Relaxed structures from a DFT study of Sb on S's site in MoS2 (P63/mmc)

They can include metastable forms and reference structures, such as a clean host or a free molecule. Learned potentials proposed many of the starting structures, and made any amorphous part.

A periodic cell (Mo18S35Sb, charge -1), relaxed in r2SCAN+rVV10:
54
Lattice="9.5196 0 0 4.7598 8.2442 0 0 0 12.4361" pbc="T T T"
S 1.587 0.917 1.532
S 4.761 0.913 1.53
S 7.937 0.916 1.532
S 3.177 3.662 1.53
S 6.349 3.661 1.529
S 9.523 3.66 1.531
S 4.762 6.41 1.529
S 7.935 6.41 1.529
S 11.107 6.41 1.529
Mo 3.173 1.827 3.084
Mo 6.342 1.827 3.083
Mo 9.517 1.826 3.09
Mo 4.76 4.575 3.083
Mo 7.93 4.574 3.082
Mo 11.107 4.575 3.083
Mo 6.345 7.32 3.082
Mo 9.518 7.322 3.087
Mo 12.691 7.319 3.081
S 1.593 0.91 4.638
S 4.763 0.913 4.641
S 7.929 0.909 4.638
S 3.181 3.664 4.64
S 6.347 3.663 4.639
S 9.522 3.667 4.636
S 4.763 6.407 4.64
S 7.936 6.41 4.639
S 11.11 6.41 4.64
Sb 9.523 1.835 7.372
S 3.174 1.825 7.806
S 6.344 1.828 7.803
S 4.756 4.574 7.804
S 7.926 4.588 7.817
S 11.104 4.582 7.81
S 6.351 7.312 7.815
S 9.519 7.324 7.829
S 12.69 7.319 7.806
Mo 1.624 0.894 9.371
Mo 4.768 0.924 9.37
Mo 7.912 0.902 9.368
Mo 3.181 3.665 9.356
Mo 6.342 3.666 9.357
Mo 9.522 3.706 9.373
Mo 4.761 6.403 9.358
Mo 7.934 6.412 9.38
Mo 11.117 6.413 9.373
S 3.182 1.837 10.919
S 6.343 1.839 10.919
S 9.522 1.829 10.857
S 4.756 4.571 10.912
S 7.912 4.574 10.921
S 11.121 4.578 10.92
S 6.333 7.309 10.922
S 9.523 7.329 10.919
S 12.702 7.315 10.921

A periodic cell (Mo18S35Sb, charge +1), relaxed in r2SCAN+rVV10:
54
Lattice="9.5196 0 0 4.7598 8.2442 0 0 0 12.4361" pbc="T T T"
S 1.598 0.913 1.576
S 4.768 0.915 1.581
S 7.937 0.912 1.577
S 3.184 3.662 1.582
S 6.353 3.659 1.58
S 9.529 3.667 1.571
S 4.768 6.408 1.581
S 7.942 6.411 1.579
S 11.114 6.411 1.581
Mo 3.176 1.828 3.135
Mo 6.346 1.828 3.136
Mo 9.521 1.829 3.122
Mo 4.763 4.575 3.136
Mo 7.934 4.575 3.13
Mo 11.108 4.575 3.134
Mo 6.348 7.322 3.131
Mo 9.52 7.325 3.136
Mo 12.694 7.321 3.134
S 1.586 0.922 4.673
S 4.766 0.919 4.684
S 7.947 0.923 4.675
S 3.182 3.668 4.681
S 6.354 3.668 4.681
S 9.524 3.66 4.67
S 4.768 6.415 4.682
S 7.939 6.415 4.681
S 11.112 6.417 4.682
Sb 9.513 1.829 7.328
S 3.179 1.827 7.772
S 6.328 1.825 7.772
S 4.749 4.571 7.778
S 7.917 4.581 7.79
S 11.104 4.582 7.78
S 6.34 7.313 7.784
S 9.514 7.326 7.798
S 12.68 7.315 7.773
Mo 1.621 0.904 9.318
Mo 4.762 0.926 9.334
Mo 7.912 0.908 9.313
Mo 3.176 3.663 9.319
Mo 6.336 3.66 9.318
Mo 9.521 3.714 9.328
Mo 4.752 6.411 9.314
Mo 7.932 6.416 9.333
Mo 11.112 6.415 9.331
S 9.517 1.834 10.805
S 3.17 1.838 10.88
S 6.343 1.842 10.876
S 4.749 4.58 10.863
S 7.909 4.582 10.875
S 11.112 4.584 10.88
S 6.331 7.319 10.871
S 9.515 7.329 10.882
S 12.696 7.325 10.874

A periodic cell (Mo18S35Sb, atomic moments summing to 0.9 μB), relaxed in r2SCAN+rVV10:
54
Lattice="9.5196 0 0 4.7598 8.2442 0 0 0 12.4361" pbc="T T T"
S 1.589 0.914 1.533
S 4.763 0.913 1.532
S 7.937 0.914 1.534
S 3.178 3.661 1.533
S 6.349 3.659 1.532
S 9.524 3.661 1.531
S 4.763 6.408 1.532
S 7.936 6.409 1.532
S 11.108 6.409 1.533
Mo 3.173 1.827 3.086
Mo 6.342 1.827 3.086
Mo 9.517 1.826 3.087
Mo 4.759 4.574 3.085
Mo 7.929 4.574 3.083
Mo 11.106 4.574 3.086
Mo 6.344 7.319 3.083
Mo 9.517 7.322 3.087
Mo 12.691 7.319 3.084
S 1.591 0.913 4.634
S 4.762 0.915 4.64
S 7.933 0.913 4.636
S 3.179 3.665 4.639
S 6.347 3.665 4.638
S 9.521 3.666 4.632
S 4.763 6.41 4.638
S 7.935 6.412 4.638
S 11.108 6.412 4.639
Sb 9.521 1.833 7.364
S 3.176 1.825 7.809
S 6.339 1.826 7.806
S 4.755 4.571 7.812
S 7.925 4.581 7.825
S 11.106 4.579 7.815
S 6.347 7.313 7.821
S 9.519 7.323 7.833
S 12.689 7.317 7.809
Mo 1.624 0.899 9.367
Mo 4.767 0.923 9.371
Mo 7.916 0.905 9.361
Mo 3.181 3.662 9.358
Mo 6.341 3.66 9.358
Mo 9.525 3.707 9.374
Mo 4.759 6.407 9.357
Mo 7.936 6.413 9.377
Mo 11.118 6.413 9.372
S 3.179 1.836 10.918
S 6.345 1.838 10.915
S 9.522 1.83 10.851
S 4.755 4.574 10.905
S 7.913 4.576 10.917
S 11.121 4.58 10.919
S 6.335 7.312 10.915
S 9.523 7.328 10.919
S 12.702 7.319 10.916

A periodic cell (Mo38S75Sb, charge +1), relaxed in r2SCAN+rVV10:
114
Lattice="-11.1062 -8.2442 0 1.5866 -13.7404 0 -3.1732 -5.4962 12.4361" pbc="T T T"
S -7.928 -21.07 1.547
S -9.519 -18.316 1.544
S -6.343 -18.318 1.55
S -0.004 -12.827 1.548
S -1.589 -10.075 1.55
S -7.931 -15.569 1.55
S -4.76 -15.571 1.553
S -1.589 -15.574 1.553
S -9.519 -12.824 1.553
S -6.347 -12.824 1.552
S -3.177 -12.825 1.553
S -11.106 -10.08 1.55
S -7.93 -10.078 1.551
S -4.761 -10.076 1.554
S -6.342 -7.327 1.552
S -3.173 -7.326 1.554
S 0 -7.325 1.551
S -4.759 -4.579 1.555
S -1.587 -4.579 1.554
Mo -9.519 -20.149 3.097
Mo -6.342 -20.147 3.104
Mo -7.929 -17.399 3.103
Mo -4.758 -17.4 3.11
Mo -9.518 -14.654 3.108
Mo -6.346 -14.652 3.109
Mo -3.174 -14.653 3.11
Mo 0.001 -14.659 3.105
Mo -11.106 -11.909 3.11
Mo -7.933 -11.906 3.109
Mo -4.761 -11.905 3.109
Mo -1.59 -11.903 3.104
Mo -9.519 -9.162 3.103
Mo -6.346 -9.156 3.11
Mo -3.175 -9.156 3.108
Mo -0.002 -9.156 3.103
Mo -4.758 -6.408 3.111
Mo -1.586 -6.408 3.109
Mo -3.173 -3.662 3.111
S -7.933 -21.065 4.647
S -9.52 -18.318 4.645
S 0 -12.821 4.647
S -6.345 -18.316 4.659
S -3.173 -18.316 4.664
S -11.106 -15.569 4.66
S -7.933 -15.569 4.66
S -4.761 -15.568 4.664
S -1.588 -15.569 4.662
S -9.52 -12.822 4.664
S -6.348 -12.821 4.663
S -3.175 -12.82 4.661
S -11.106 -10.076 4.66
S -7.934 -10.073 4.662
S -4.761 -10.073 4.663
S -1.589 -10.072 4.658
S -6.346 -7.324 4.662
S -3.173 -7.324 4.663
S -1.587 -4.577 4.664
Sb -9.526 -20.149 7.343
S -11.116 -22.917 7.768
S -6.337 -20.153 7.768
S -11.124 -17.397 7.772
S -7.93 -17.394 7.772
S -4.756 -17.399 7.768
S -1.59 -17.408 7.77
S -12.702 -14.66 7.769
S -9.526 -14.664 7.776
S -6.348 -14.655 7.772
S -3.175 -14.652 7.774
S -11.112 -11.925 7.769
S -7.942 -11.915 7.772
S -4.773 -11.904 7.771
S -1.613 -11.905 7.768
S -9.525 -9.176 7.769
S -6.361 -9.16 7.774
S -3.192 -9.155 7.77
S -4.766 -6.411 7.77
Mo -9.527 -23.838 9.315
Mo -11.158 -21.091 9.321
Mo -7.906 -21.089 9.319
Mo -12.718 -18.314 9.317
Mo -9.528 -18.284 9.323
Mo -6.338 -18.317 9.315
Mo -3.176 -18.319 9.32
Mo -11.122 -15.569 9.328
Mo -7.931 -15.568 9.327
Mo -4.759 -15.567 9.32
Mo -1.595 -15.581 9.326
Mo -12.702 -12.831 9.322
Mo -9.526 -12.834 9.323
Mo -6.354 -12.825 9.322
Mo -3.193 -12.819 9.327
Mo -7.943 -10.089 9.327
Mo -4.777 -10.071 9.322
Mo -6.346 -7.326 9.327
Mo -3.183 -7.324 9.322
S -9.53 -20.155 10.806
S -11.107 -22.915 10.875
S -7.946 -22.915 10.875
S -12.713 -20.138 10.878
S -6.344 -20.141 10.874
S -11.131 -17.401 10.877
S -7.923 -17.4 10.874
S -4.761 -17.398 10.873
S -1.592 -17.407 10.876
S -12.705 -14.655 10.88
S -9.526 -14.661 10.877
S -6.346 -14.652 10.877
S -3.177 -14.651 10.876
S -11.114 -11.917 10.875
S -7.942 -11.915 10.878
S -4.775 -11.901 10.878
S -6.36 -9.158 10.877
S -3.19 -9.153 10.874
S -4.765 -6.406 10.876

A periodic cell (Mo38S75Sb, atomic moments summing to 0.9 μB), relaxed in r2SCAN+rVV10:
114
Lattice="-11.1062 -8.2442 0 1.5866 -13.7404 0 -3.1732 -5.4962 12.4361" pbc="T T T"
S -7.933 -21.07 1.553
S -9.521 -18.32 1.551
S -6.345 -18.32 1.553
S -7.933 -15.57 1.553
S -4.762 -15.572 1.555
S -1.591 -15.575 1.555
S -9.521 -12.825 1.557
S -6.348 -12.825 1.555
S -3.178 -12.826 1.555
S -0.003 -12.826 1.554
S -11.108 -10.081 1.554
S -7.932 -10.08 1.555
S -4.763 -10.077 1.557
S -1.591 -10.075 1.553
S -6.345 -7.33 1.555
S -3.175 -7.328 1.558
S -0.003 -7.326 1.555
S -4.761 -4.581 1.557
S -1.589 -4.58 1.558
Mo -9.52 -20.151 3.108
Mo -6.343 -20.149 3.106
Mo -7.93 -17.401 3.105
Mo -4.759 -17.402 3.112
Mo -9.52 -14.656 3.112
Mo -6.347 -14.655 3.112
Mo -3.175 -14.655 3.112
Mo -0.001 -14.661 3.107
Mo -11.108 -11.91 3.114
Mo -7.934 -11.908 3.113
Mo -4.763 -11.907 3.113
Mo -1.592 -11.905 3.106
Mo -9.52 -9.165 3.106
Mo -6.348 -9.159 3.114
Mo -3.177 -9.158 3.112
Mo -0.005 -9.157 3.106
Mo -4.76 -6.41 3.114
Mo -1.588 -6.41 3.114
Mo -3.175 -3.663 3.114
S -7.929 -21.072 4.655
S -9.522 -18.313 4.654
S -6.347 -18.319 4.666
S -3.176 -18.319 4.671
S -11.108 -15.572 4.668
S -7.934 -15.572 4.668
S -4.762 -15.571 4.67
S -1.589 -15.572 4.669
S -9.522 -12.826 4.67
S -6.349 -12.824 4.67
S -3.177 -12.823 4.668
S -0.008 -12.827 4.655
S -11.108 -10.078 4.668
S -7.936 -10.077 4.669
S -4.763 -10.076 4.67
S -1.591 -10.075 4.666
S -6.348 -7.327 4.669
S -3.176 -7.328 4.671
S -1.589 -4.58 4.671
Sb -9.518 -20.149 7.402
S -11.107 -22.912 7.823
S -6.336 -20.151 7.824
S -11.114 -17.4 7.826
S -7.925 -17.398 7.827
S -4.751 -17.399 7.821
S -1.582 -17.406 7.821
S -12.694 -14.66 7.821
S -9.519 -14.665 7.828
S -6.342 -14.656 7.823
S -3.167 -14.652 7.826
S -11.105 -11.921 7.822
S -7.936 -11.913 7.824
S -4.764 -11.903 7.822
S -1.599 -11.904 7.823
S -9.519 -9.171 7.825
S -6.355 -9.158 7.827
S -3.183 -9.155 7.822
S -4.76 -6.41 7.821
Mo -9.52 -23.837 9.374
Mo -11.147 -21.09 9.385
Mo -7.9 -21.088 9.385
Mo -12.71 -18.314 9.376
Mo -9.521 -18.283 9.388
Mo -6.332 -18.316 9.375
Mo -3.169 -18.319 9.376
Mo -11.115 -15.571 9.384
Mo -7.925 -15.569 9.384
Mo -4.753 -15.568 9.376
Mo -1.588 -15.581 9.382
Mo -12.695 -12.832 9.377
Mo -9.52 -12.835 9.379
Mo -6.348 -12.826 9.377
Mo -3.186 -12.82 9.383
Mo -7.935 -10.088 9.384
Mo -4.769 -10.072 9.377
Mo -6.339 -7.325 9.383
Mo -3.177 -7.325 9.377
S -11.101 -22.917 10.934
S -7.938 -22.917 10.936
S -9.522 -20.155 10.872
S -12.708 -20.139 10.935
S -6.334 -20.14 10.935
S -11.125 -17.4 10.937
S -7.915 -17.399 10.936
S -4.752 -17.398 10.93
S -1.584 -17.408 10.932
S -12.699 -14.656 10.934
S -9.519 -14.66 10.933
S -6.338 -14.652 10.932
S -3.17 -14.653 10.931
S -11.107 -11.919 10.932
S -7.934 -11.917 10.933
S -4.768 -11.902 10.932
S -6.351 -9.158 10.933
S -3.183 -9.154 10.931
S -4.758 -6.407 10.932

A periodic cell (Mo38S75Sb, charge -1), relaxed in r2SCAN+rVV10:
114
Lattice="-11.1062 -8.2442 0 1.5866 -13.7404 0 -3.1732 -5.4962 12.4361" pbc="T T T"
S -7.934 -21.07 1.553
S -9.522 -18.321 1.553
S -6.344 -18.32 1.555
S -7.932 -15.57 1.556
S -4.761 -15.572 1.56
S -1.59 -15.577 1.558
S -9.521 -12.826 1.562
S -6.348 -12.826 1.561
S -3.179 -12.825 1.558
S -0.003 -12.826 1.553
S -11.108 -10.082 1.556
S -7.932 -10.08 1.558
S -4.763 -10.077 1.562
S -1.593 -10.075 1.555
S -6.344 -7.33 1.559
S -3.175 -7.328 1.563
S -0.003 -7.326 1.558
S -4.76 -4.582 1.562
S -1.589 -4.582 1.562
Mo -9.522 -20.154 3.11
Mo -6.345 -20.152 3.108
Mo -7.932 -17.404 3.107
Mo -4.76 -17.405 3.116
Mo -9.521 -14.659 3.116
Mo -6.348 -14.657 3.116
Mo -3.174 -14.657 3.116
Mo -0.002 -14.662 3.108
Mo -11.108 -11.912 3.116
Mo -7.934 -11.911 3.117
Mo -4.763 -11.909 3.117
Mo -1.592 -11.908 3.108
Mo -9.521 -9.165 3.108
Mo -6.349 -9.161 3.117
Mo -3.177 -9.161 3.117
Mo -0.005 -9.16 3.108
Mo -4.761 -6.413 3.118
Mo -1.588 -6.414 3.118
Mo -3.175 -3.666 3.118
S -7.928 -21.074 4.657
S -9.521 -18.313 4.656
S -6.347 -18.32 4.669
S -3.175 -18.32 4.674
S -11.107 -15.576 4.671
S -7.934 -15.575 4.67
S -4.76 -15.573 4.672
S -1.587 -15.572 4.671
S -9.521 -12.828 4.673
S -6.348 -12.826 4.674
S -3.174 -12.824 4.671
S -0.009 -12.83 4.657
S -11.108 -10.078 4.669
S -7.937 -10.077 4.671
S -4.763 -10.076 4.674
S -1.589 -10.077 4.67
S -6.35 -7.328 4.672
S -3.175 -7.33 4.675
S -1.587 -4.582 4.675
Sb -9.521 -20.152 7.401
S -11.11 -22.906 7.819
S -6.342 -20.152 7.82
S -11.111 -17.398 7.821
S -7.93 -17.398 7.821
S -4.756 -17.4 7.814
S -1.586 -17.404 7.813
S -12.695 -14.658 7.814
S -9.52 -14.661 7.822
S -6.345 -14.656 7.816
S -3.17 -14.653 7.82
S -11.106 -11.915 7.815
S -7.935 -11.911 7.816
S -4.762 -11.906 7.815
S -1.594 -11.907 7.819
S -9.518 -9.167 7.821
S -6.352 -9.159 7.821
S -3.18 -9.157 7.815
S -4.762 -6.411 7.814
Mo -9.521 -23.827 9.371
Mo -11.139 -21.086 9.387
Mo -7.899 -21.089 9.39
Mo -12.704 -18.315 9.371
Mo -9.521 -18.278 9.39
Mo -6.337 -18.314 9.371
Mo -3.171 -18.32 9.369
Mo -11.113 -15.567 9.378
Mo -7.927 -15.566 9.379
Mo -4.756 -15.57 9.371
Mo -1.588 -15.579 9.376
Mo -12.695 -12.826 9.369
Mo -9.521 -12.828 9.372
Mo -6.347 -12.824 9.37
Mo -3.181 -12.82 9.377
Mo -7.932 -10.085 9.378
Mo -4.764 -10.074 9.371
Mo -6.341 -7.325 9.377
Mo -3.177 -7.325 9.369
S -11.104 -22.92 10.934
S -7.937 -22.923 10.936
S -9.52 -20.151 10.88
S -12.71 -20.139 10.934
S -6.33 -20.139 10.935
S -11.128 -17.396 10.936
S -7.913 -17.396 10.936
S -4.753 -17.401 10.926
S -1.587 -17.409 10.926
S -12.7 -14.654 10.927
S -9.52 -14.656 10.929
S -6.34 -14.652 10.928
S -3.174 -14.655 10.927
S -11.108 -11.916 10.926
S -7.934 -11.917 10.929
S -4.767 -11.904 10.928
S -6.347 -9.16 10.928
S -3.181 -9.156 10.926
S -4.757 -6.408 10.927

A periodic cell (Mo18S35Sb, charge +1), relaxed in HSE06:
54
Lattice="9.5196 0 0 4.7598 8.2442 0 0 0 12.4361" pbc="T T T"
S 1.597 0.912 1.595
S 4.767 0.914 1.6
S 7.936 0.911 1.595
S 3.182 3.661 1.601
S 6.351 3.658 1.599
S 9.528 3.665 1.59
S 4.767 6.407 1.6
S 7.94 6.41 1.598
S 11.112 6.409 1.6
Mo 3.176 1.828 3.135
Mo 6.346 1.827 3.136
Mo 9.521 1.829 3.122
Mo 4.763 4.575 3.136
Mo 7.934 4.575 3.13
Mo 11.108 4.575 3.134
Mo 6.348 7.322 3.131
Mo 9.52 7.325 3.136
Mo 12.694 7.321 3.134
S 1.584 0.921 4.654
S 4.764 0.917 4.665
S 7.946 0.922 4.656
S 3.181 3.667 4.662
S 6.353 3.667 4.662
S 9.523 3.659 4.651
S 4.766 6.414 4.663
S 7.938 6.414 4.662
S 11.11 6.416 4.663
Sb 9.514 1.83 7.347
S 3.18 1.828 7.792
S 6.329 1.826 7.792
S 4.75 4.572 7.797
S 7.918 4.582 7.809
S 11.105 4.584 7.799
S 6.342 7.314 7.803
S 9.515 7.327 7.817
S 12.682 7.316 7.792
Mo 1.621 0.904 9.318
Mo 4.762 0.927 9.334
Mo 7.912 0.908 9.313
Mo 3.176 3.663 9.32
Mo 6.336 3.66 9.318
Mo 9.522 3.714 9.328
Mo 4.752 6.411 9.314
Mo 7.932 6.416 9.333
Mo 11.112 6.415 9.331
S 9.519 1.835 10.786
S 4.75 4.581 10.845
S 3.171 1.839 10.861
S 6.344 1.843 10.857
S 7.911 4.583 10.856
S 11.114 4.585 10.861
S 6.332 7.32 10.852
S 9.516 7.33 10.863
S 12.698 7.326 10.855

A periodic cell (Mo18S35Sb, net moment 1 μB), relaxed in HSE06:
54
Lattice="9.5196 0 0 4.7598 8.2442 0 0 0 12.4361" pbc="T T T"
S 9.523 3.659 1.55
S 1.588 0.913 1.552
S 4.761 0.912 1.551
S 7.935 0.913 1.552
S 3.177 3.66 1.552
S 6.348 3.658 1.551
S 4.761 6.407 1.551
S 7.935 6.408 1.55
S 11.107 6.408 1.552
Mo 3.173 1.826 3.086
Mo 6.342 1.826 3.086
Mo 9.517 1.826 3.087
Mo 4.759 4.574 3.085
Mo 7.929 4.574 3.083
Mo 11.105 4.574 3.086
Mo 6.344 7.319 3.083
Mo 9.517 7.322 3.087
Mo 12.691 7.319 3.084
S 1.589 0.912 4.615
S 4.76 0.914 4.621
S 7.931 0.912 4.617
S 3.178 3.664 4.62
S 6.346 3.663 4.619
S 9.519 3.664 4.613
S 4.761 6.408 4.619
S 7.934 6.411 4.619
S 11.107 6.411 4.62
Sb 9.523 1.834 7.382
S 3.178 1.826 7.828
S 6.341 1.827 7.825
S 4.756 4.572 7.831
S 7.926 4.582 7.844
S 11.108 4.58 7.834
S 6.348 7.314 7.84
S 12.69 7.318 7.828
S 9.52 7.324 7.852
Mo 1.624 0.9 9.367
Mo 4.767 0.924 9.371
Mo 7.917 0.905 9.361
Mo 3.181 3.663 9.359
Mo 6.342 3.66 9.358
Mo 9.525 3.707 9.374
Mo 4.759 6.407 9.357
Mo 7.936 6.413 9.377
Mo 11.118 6.413 9.372
S 9.523 1.832 10.832
S 3.18 1.837 10.899
S 6.346 1.839 10.896
S 4.757 4.575 10.886
S 7.914 4.578 10.898
S 11.122 4.582 10.9
S 6.336 7.314 10.896
S 9.524 7.329 10.9
S 12.703 7.32 10.897

A periodic cell (Mo18S35Sb, charge -1), relaxed in HSE06:
54
Lattice="9.5196 0 0 4.7598 8.2442 0 0 0 12.4361" pbc="T T T"
S 4.76 0.912 1.549
S 3.175 3.661 1.55
S 6.347 3.661 1.548
S 4.761 6.408 1.548
S 7.934 6.409 1.548
S 11.106 6.409 1.548
S 1.586 0.915 1.551
S 7.936 0.914 1.551
S 9.521 3.659 1.55
Mo 3.173 1.827 3.083
Mo 6.342 1.827 3.082
Mo 9.517 1.825 3.09
Mo 4.759 4.575 3.084
Mo 7.929 4.575 3.082
Mo 11.107 4.574 3.083
Mo 6.344 7.32 3.082
Mo 9.518 7.322 3.086
Mo 12.691 7.319 3.081
S 1.593 0.908 4.616
S 4.761 0.912 4.621
S 7.927 0.908 4.616
S 3.178 3.662 4.62
S 6.346 3.662 4.62
S 9.52 3.667 4.615
S 4.761 6.406 4.62
S 7.934 6.409 4.619
S 11.108 6.408 4.62
Sb 9.525 1.835 7.424
S 3.178 1.825 7.823
S 6.342 1.828 7.821
S 4.758 4.576 7.823
S 7.927 4.591 7.834
S 11.106 4.585 7.827
S 6.354 7.312 7.833
S 9.52 7.324 7.846
S 12.689 7.319 7.824
Mo 1.625 0.895 9.37
Mo 4.767 0.922 9.369
Mo 7.91 0.9 9.368
Mo 3.181 3.666 9.355
Mo 6.343 3.665 9.357
Mo 9.523 3.708 9.372
Mo 4.762 6.405 9.357
Mo 7.934 6.412 9.379
Mo 11.117 6.413 9.372
S 9.523 1.831 10.841
S 3.184 1.84 10.899
S 6.342 1.841 10.901
S 4.757 4.574 10.89
S 7.913 4.575 10.902
S 11.124 4.58 10.9
S 6.335 7.31 10.902
S 9.525 7.329 10.9
S 12.703 7.314 10.902

A periodic cell (Mo18S35Sb, charge +1), relaxed in DD-RSH-CAM:
54
Lattice="9.5196 0 0 4.7598 8.2442 0 0 0 12.4361" pbc="T T T"
S 1.597 0.912 1.595
S 4.767 0.914 1.6
S 7.936 0.911 1.596
S 3.183 3.661 1.602
S 6.351 3.658 1.599
S 9.528 3.666 1.59
S 4.767 6.407 1.6
S 7.94 6.41 1.598
S 11.112 6.41 1.601
Mo 3.176 1.828 3.135
Mo 6.346 1.827 3.136
Mo 9.521 1.828 3.122
Mo 4.763 4.575 3.136
Mo 7.933 4.574 3.13
Mo 11.108 4.575 3.134
Mo 6.347 7.322 3.131
Mo 9.52 7.325 3.136
Mo 12.694 7.321 3.134
S 1.585 0.921 4.654
S 4.764 0.918 4.665
S 7.946 0.922 4.656
S 3.181 3.667 4.662
S 6.353 3.667 4.662
S 9.523 3.659 4.651
S 4.767 6.414 4.662
S 7.938 6.414 4.662
S 11.11 6.416 4.663
Sb 9.514 1.829 7.347
S 3.18 1.828 7.792
S 6.329 1.826 7.792
S 4.75 4.572 7.797
S 7.918 4.582 7.809
S 11.105 4.583 7.799
S 6.341 7.314 7.803
S 9.515 7.327 7.818
S 12.681 7.316 7.792
Mo 1.621 0.904 9.318
Mo 4.762 0.927 9.334
Mo 7.912 0.908 9.313
Mo 3.176 3.664 9.32
Mo 6.336 3.66 9.318
Mo 9.522 3.714 9.328
Mo 4.752 6.411 9.314
Mo 7.932 6.417 9.333
Mo 11.112 6.416 9.331
S 9.519 1.835 10.785
S 4.75 4.581 10.844
S 3.171 1.839 10.86
S 6.344 1.843 10.856
S 7.91 4.583 10.856
S 11.114 4.585 10.861
S 6.332 7.32 10.851
S 9.516 7.33 10.863
S 12.697 7.326 10.855

A periodic cell (Mo18S35Sb, net moment 1 μB), relaxed in DD-RSH-CAM:
54
Lattice="9.5196 0 0 4.7598 8.2442 0 0 0 12.4361" pbc="T T T"
S 1.588 0.913 1.553
S 4.762 0.912 1.552
S 7.936 0.913 1.553
S 3.177 3.66 1.553
S 6.348 3.658 1.551
S 9.523 3.66 1.55
S 4.762 6.407 1.551
S 7.935 6.408 1.551
S 11.107 6.408 1.552
Mo 3.173 1.826 3.086
Mo 6.342 1.826 3.086
Mo 9.517 1.826 3.087
Mo 4.759 4.574 3.085
Mo 7.929 4.573 3.083
Mo 11.105 4.574 3.086
Mo 6.344 7.319 3.083
Mo 9.516 7.322 3.087
Mo 12.69 7.319 3.084
S 1.589 0.912 4.615
S 4.76 0.914 4.621
S 7.932 0.913 4.617
S 3.178 3.664 4.619
S 6.346 3.664 4.619
S 9.519 3.665 4.613
S 4.762 6.409 4.619
S 7.934 6.411 4.619
S 11.107 6.411 4.62
Sb 9.523 1.833 7.383
S 3.178 1.825 7.828
S 6.34 1.827 7.826
S 4.756 4.572 7.831
S 7.926 4.582 7.844
S 11.108 4.58 7.835
S 6.348 7.314 7.84
S 12.69 7.318 7.828
S 9.52 7.324 7.852
Mo 1.624 0.9 9.367
Mo 4.767 0.924 9.371
Mo 7.917 0.905 9.361
Mo 3.181 3.663 9.359
Mo 6.342 3.66 9.358
Mo 9.526 3.707 9.374
Mo 4.759 6.407 9.357
Mo 7.936 6.413 9.377
Mo 11.118 6.413 9.372
S 9.523 1.831 10.832
S 3.18 1.837 10.899
S 6.346 1.839 10.896
S 4.756 4.575 10.886
S 7.914 4.577 10.898
S 11.122 4.581 10.9
S 6.336 7.313 10.896
S 9.524 7.329 10.899
S 12.703 7.32 10.896

A periodic cell (Mo18S35Sb, charge -1), relaxed in DD-RSH-CAM:
54
Lattice="9.5196 0 0 4.7598 8.2442 0 0 0 12.4361" pbc="T T T"
S 4.76 0.912 1.549
S 3.175 3.661 1.55
S 6.348 3.66 1.548
S 4.761 6.409 1.548
S 7.934 6.409 1.548
S 11.106 6.409 1.548
S 1.586 0.916 1.551
S 7.936 0.915 1.551
S 9.522 3.659 1.55
Mo 3.173 1.827 3.084
Mo 6.342 1.827 3.083
Mo 9.517 1.826 3.09
Mo 4.76 4.575 3.083
Mo 7.929 4.574 3.082
Mo 11.106 4.575 3.083
Mo 6.344 7.32 3.082
Mo 9.517 7.321 3.087
Mo 12.691 7.319 3.081
S 1.592 0.909 4.618
S 4.761 0.912 4.622
S 7.928 0.908 4.619
S 3.179 3.663 4.62
S 6.346 3.662 4.62
S 9.52 3.667 4.617
S 4.761 6.406 4.62
S 7.934 6.409 4.62
S 11.108 6.409 4.621
Sb 9.524 1.836 7.392
S 3.175 1.825 7.825
S 6.345 1.829 7.822
S 4.758 4.575 7.823
S 7.927 4.589 7.837
S 11.105 4.583 7.829
S 6.352 7.313 7.834
S 9.52 7.325 7.848
S 12.691 7.32 7.826
Mo 1.625 0.895 9.371
Mo 4.768 0.924 9.37
Mo 7.912 0.902 9.368
Mo 3.181 3.665 9.356
Mo 6.342 3.666 9.357
Mo 9.522 3.707 9.373
Mo 4.762 6.403 9.358
Mo 7.934 6.413 9.38
Mo 11.117 6.413 9.373
S 9.523 1.83 10.837
S 3.183 1.838 10.899
S 6.344 1.84 10.9
S 4.757 4.572 10.893
S 7.913 4.575 10.902
S 11.123 4.579 10.9
S 6.334 7.31 10.902
S 9.525 7.33 10.9
S 12.703 7.316 10.902
